Relaxed structures: MoSTe

The amount of Sb in a sheet of MoSTe was varied, by putting it in place of one Te atom in cells of 36, 21 and 12 atoms. In each cell the atoms and the in-plane lattice relaxed.

A sheet of MoSTe, relaxed in PBE (VASP):
3
Lattice="3.3654 0 0 -1.6827 2.9145 0 0 0 16.381" pbc="T T F"
Te 1.683 0.971 6.503
Mo 0 0 8.408
S 1.683 0.971 9.88

Sb substituting for Te in a sheet of MoSTe, 8.33% Sb, spin-polarized, relaxed in PBE (VASP):
36
Lattice="10.1261 5.8463 0 -10.1261 5.8463 0 0 0 16.381" pbc="T T F"
Te -1.66 0.976 6.515
Sb 1.688 0.974 6.45
Te -6.765 3.921 6.515
Te -3.386 3.903 6.502
Te 0.013 3.873 6.515
Te 3.363 3.873 6.515
Te 6.761 3.903 6.502
Te -5.09 6.822 6.515
Te -1.688 6.821 6.502
Te 1.688 6.809 6.502
Te 5.063 6.821 6.502
Te 0.015 9.767 6.515
Mo 0.001 0 8.446
Mo -1.707 2.934 8.413
Mo 1.688 2.922 8.446
Mo 5.082 2.934 8.413
Mo -6.751 5.847 8.446
Mo -0.003 5.843 8.41
Mo 3.378 5.843 8.41
Mo -3.377 5.851 8.41
Mo 6.752 5.851 8.41
Mo 1.688 8.747 8.413
Mo -1.683 8.769 8.41
Mo 5.058 8.769 8.41
S -1.701 0.991 9.866
S 1.688 0.974 9.87
S -3.392 3.907 9.868
S -0.021 3.901 9.866
S 3.397 3.901 9.866
S 6.767 3.907 9.868
S -5.049 6.837 9.866
S -1.688 6.821 9.865
S 1.688 6.801 9.868
S 5.063 6.821 9.865
S 0.008 9.724 9.866
S 3.368 9.724 9.866

Sb substituting for Te in a sheet of MoSTe, 14.3% Sb, spin-polarized, relaxed in PBE (VASP):
21
Lattice="-8.4532 2.9283 0 1.6906 -8.7848 0 0 0 16.381" pbc="T T F"
Sb -5.072 -4.88 6.441
Te 0.016 -7.814 6.518
Te -1.717 -4.876 6.512
Te -6.753 -1.978 6.512
Te -3.393 -1.963 6.518
Te 0.017 -1.931 6.512
Te -5.076 0.992 6.518
Mo -6.759 -5.854 8.441
Mo -3.385 -5.855 8.441
Mo -0.013 -5.849 8.417
Mo -5.072 -2.932 8.441
Mo -1.678 -2.921 8.417
Mo -6.762 -0.015 8.417
Mo -3.381 0 8.427
S -0.006 -7.796 9.857
S -5.072 -4.88 9.86
S -1.691 -4.866 9.857
S -6.775 -1.959 9.857
S -3.367 -1.953 9.857
S 0.012 -1.959 9.857
S -5.08 0.965 9.857

Sb substituting for Te in a sheet of MoSTe, 25% Sb, relaxed in PBE (VASP):
12
Lattice="6.7792 0 0 -3.3896 5.871 0 0 0 16.381" pbc="T T F"
Sb 1.695 0.979 6.447
Te 5.084 0.969 6.521
Te 0.008 3.919 6.521
Te 3.382 3.919 6.521
Mo -1.695 2.935 8.424
Mo 0.002 0.001 8.451
Mo 3.388 0.001 8.451
Mo 1.695 2.933 8.451
S 1.695 0.979 9.844
S 5.084 0.992 9.844
S -0.011 3.907 9.844
S 3.401 3.907 9.844
